Relaxed structures: Mg3Cd2Zn3Se8

One point defect at a time was put into Mg3Cd2Zn3Se8: Mg vacancy (site 2 of 2); Mg-on-Cd antisite (site 1 of 2). The perfect cell has 32 atoms. Its lattice was held, and the atoms relaxed.

Mg3Cd2Zn3Se8 (Cmm2), relaxed in PBEsol (VASP):
{"group": "Cmm2", "cell": {"a": 8.269, "b": 8.271, "c": 11.773}, "sites": [["Cd", "2a", 0, 0, 0.0054], ["Cd", "2a", 0, 0, 0.494], ["Mg", "2b", 0, 0.5, 0.4923], ["Mg", "4c", 0.25, 0.25, 0.7541], ["Se", "4d", 0.2388, 0.5, 0.132], ["Se", "4d", 0.2447, 0.5, 0.6261], ["Se", "4e", 0, 0.253, 0.3599], ["Se", "4e", 0, 0.2641, 0.882], ["Zn", "2b", 0, 0.5, 0.0084], ["Zn", "4c", 0.25, 0.25, 0.2458]]}

A neutral Mg vacancy (site 2 of 2) in Mg3Cd2Zn3Se8 (Cmm2), 32-atom cell, spin-polarized, relaxed in PBEsol (VASP):
{"group": "Imm2", "cell": {"a": 8.269, "b": 8.271, "c": 23.546}, "sites": [["Cd", "2a", 0, 0, 0.0026], ["Cd", "2a", 0, 0, 0.2442], ["Cd", "2a", 0, 0, 0.5024], ["Cd", "2a", 0, 0, 0.7504], ["Mg", "2b", 0, 0.5, 0.746], ["Mg", "8e", 0.2486, 0.2565, 0.3747], ["Se", "4c", 0.2296, 0.5, 0.3085], ["Se", "4c", 0.2381, 0.5, 0.066], ["Se", "4c", 0.2407, 0.5, 0.5677], ["Se", "4c", 0.2468, 0.5, 0.8126], ["Se", "4d", 0, 0.2501, 0.68], ["Se", "4d", 0, 0.2629, 0.9401], ["Se", "4d", 0, 0.2654, 0.4416], ["Se", "4d", 0, 0.2671, 0.1833], ["Zn", "2b", 0, 0.5, 0.0031], ["Zn", "2b", 0, 0.5, 0.5055], ["Zn", "8e", 0.2435, 0.2519, 0.1253]]}

A neutral Mg-on-Cd antisite (site 1 of 2) in Mg3Cd2Zn3Se8 (Cmm2), 32-atom cell, relaxed in PBEsol (VASP):
32
Lattice="8.2692 0 0 0 -8.2708 0 -4.1346 4.1354 -11.773" pbc="T T T"
Se 0 -2.183 -10.379
Se 4.135 -2.002 -10.427
Se 4.135 2.002 -10.427
Se 0 2.183 -10.379
Mg -2.081 -2.072 -8.888
Mg 2.081 -2.072 -8.888
Mg -2.081 2.072 -8.888
Mg 2.081 2.072 -8.888
Se -2.03 -4.135 -7.368
Se 2.03 -4.135 -7.368
Se -2.119 0 -7.383
Se 2.119 0 -7.383
Mg 0 -4.135 -5.797
Cd 4.135 -4.135 -5.798
Cd 0 0 -5.832
Mg 4.135 0 -5.793
Se 0 -6.184 -4.24
Se 4.135 -6.234 -4.223
Se 0 -2.087 -4.24
Se 4.135 -2.037 -4.223
Zn 2.063 -6.213 -2.883
Zn 6.206 -6.213 -2.883
Zn 2.063 -2.058 -2.883
Zn 6.206 -2.058 -2.883
Se 1.973 -4.135 -1.553
Se 6.297 -4.135 -1.553
Se 2.128 0 -1.52
Se 6.141 0 -1.52
Zn 0 -4.135 -0.089
Cd 4.135 -4.135 -0.064
Mg 0 0 -0.081
Zn 4.135 0 -0.098
